Trigonal In3GaTeSeS2 from first principles

In3GaTeSeS2 was modelled from In3GaSe2S2 (P3m1; itself made from InSe by substitution) by making a 1 + 1 superlattice of Se and Te (0001) planes.

Method
Structure relaxed by r2SCAN+D3(BJ) in the program VASP. Also run on that structure: the hybrid HSE06@PBE (GPAW). Relaxed separately: PBE+D3(BJ) (GPAW) and the machine-learned potential PET-OMat-S+D3(BJ).

Computing times, on virtual CPUs of a shared server
Method | k-points | One run
r2SCAN+D3(BJ) (VASP) | 8×8×2 | not given
r2SCAN+D3(BJ) (GPAW) | 8×8×2 | 4.4 min on 8 CPUs
PBE+D3(BJ) (GPAW) | 8×8×2 | 3.7 min on 2 CPUs
SCAN (GPAW) | 8×8×2 | 4.6 min on 8 CPUs
HSE06@PBE (GPAW) | 4×4×1 | 39 s on 2 CPUs
PET-OMat-S+D3(BJ) | n/a | under 1 s on 1 CPU
One run is the wall time to compute the 8-atom cell from scratch, at fixed geometry with those k-points, plus any analysis of its bands, orbitals and charges, which differs between methods.

Spin-orbit coupling is left out of the properties listed below, though the crystal holds Te. The formation energy's elemental references include the S8 molecule.

Structure
The crystal is trigonal (P3m1). Its primitive cell in extended XYZ format, in Å:
8
Lattice="3.9614 0 0 -1.9807 3.4307 0 0 0 16.6228" pbc="T T T"
S 0 0 6.667
S 0 2.287 14.986
Ga 0 0 11.258
Te 0 2.287 9.954
Se 0 0 1.463
In 0 2.287 5.542
In 0 0 13.869
In 0 2.287 2.753

Properties
Property | r2SCAN+D3(BJ) | HSE06@PBE | PBE+D3(BJ) | PET-OMat-S+D3(BJ)
Band gap (eV) | 1.00 | 1.23 | 0.55 | n/a
Formation energy (eV/atom) | −0.633 | n/a | −0.495 | −0.490
Volume per atom (Å³) | 28.24 | n/a | 27.86 | 27.96
Bulk modulus (GPa) | n/a | n/a | n/a | 29
Harmonic-mean electron mass (m_e) | 0.156 | n/a | 0.107 | n/a
Harmonic-mean hole mass (m_e) | 0.30 | n/a | 0.20 | n/a

In r2SCAN+D3(BJ) the gap is direct.

Stability
At 0 K, PET-OMat-S+D3(BJ) finds no imaginary vibration in a supercell of 32 atoms.